Crystal record: UNiCu4 (F-43m)

This crystal was derived from UPdCu4 (F-43m) by replacing Pd by Ni.

Method
The geometry is from r2SCAN (our DFT code, 500 eV cutoff) under symmetry constraints. Values from the hybrid HSE06 (VASP), PBEsol (our DFT code) and the machine-learned potential MACE-MPA-0 follow a separate relaxation.

Computing times, on virtual CPUs of a shared Intel Xeon server
Method | k-points | One run
r2SCAN (our DFT code) | 7×7×7 | 3 min on 1 CPU
PBEsol (our DFT code) | 7×7×7 | 94 s on 1 CPU
TASK (VASP) | 7×7×7 | not given
HSE06 (VASP) | 3×3×3 | not given
MACE-MPA-0 | n/a | under 1 s on 1 CPU
One run is the wall time to compute the 6-atom cell from scratch, at fixed geometry with those k-points, plus any analysis of its bands, orbitals and charges, which differs between methods. Semilocal runs correct the energies, forces and stresses of HSE06 (VASP) for a coarse k-mesh, and a single run's time leaves them out.

The properties listed below are for a state with no moment on Ni. Bulk UNiCu4 was computed without spin, since parallel spins gain little or nothing in it. At its relaxed geometry under PBEsol, an antiparallel start keeps its moments and ends about 10 meV per magnetic atom lower, which may be the k-mesh's error, so whether it is magnetic is left open. Spin-orbit coupling is left out of the properties listed below, though it is strong in a 5f shell. Spin-orbit coupling splits 5f bands by about 1 eV, so the gaps, masses and densities of states of a method without it are rough. The HSE06 k-mesh is coarse, which can put its gap about 0.05 eV off.

Structure
The crystal is cubic (F-43m). Its primitive cell in POSCAR format:
UNiCu4
1.0
0 3.4366 3.4366
3.4366 0 3.4366
3.4366 3.4366 0
Cu Ni U
4 1 1
Direct
0.3761 0.3761 0.3761
0.8717 0.3761 0.3761
0.3761 0.3761 0.8717
0.3761 0.8717 0.3761
0.75 0.75 0.75
0 0 0

Stability
At 0 K, PBEsol finds no imaginary vibration at the zone centre. In r2SCAN it is unstable against its elements.

Properties
Property | r2SCAN | HSE06 | PBEsol | MACE-MPA-0
Band gap (eV) | 0.27 | 0.54 | 0.14 | n/a
Formation energy (eV/atom) | 0.081 | 0.125 | 0.085 | 0.063
Volume per atom (Å³) | 13.53 | 13.62 | 13.32 | 14.30
Bulk modulus (GPa) | 164 | n/a | 171 | 128
Shear modulus (GPa) | 67 | n/a | 70 | 51
Debye temperature from elasticity (K) | 341 | n/a | 348 | 300
Highest TO phonon at Γ (cm⁻¹) | n/a | n/a | 356 | 310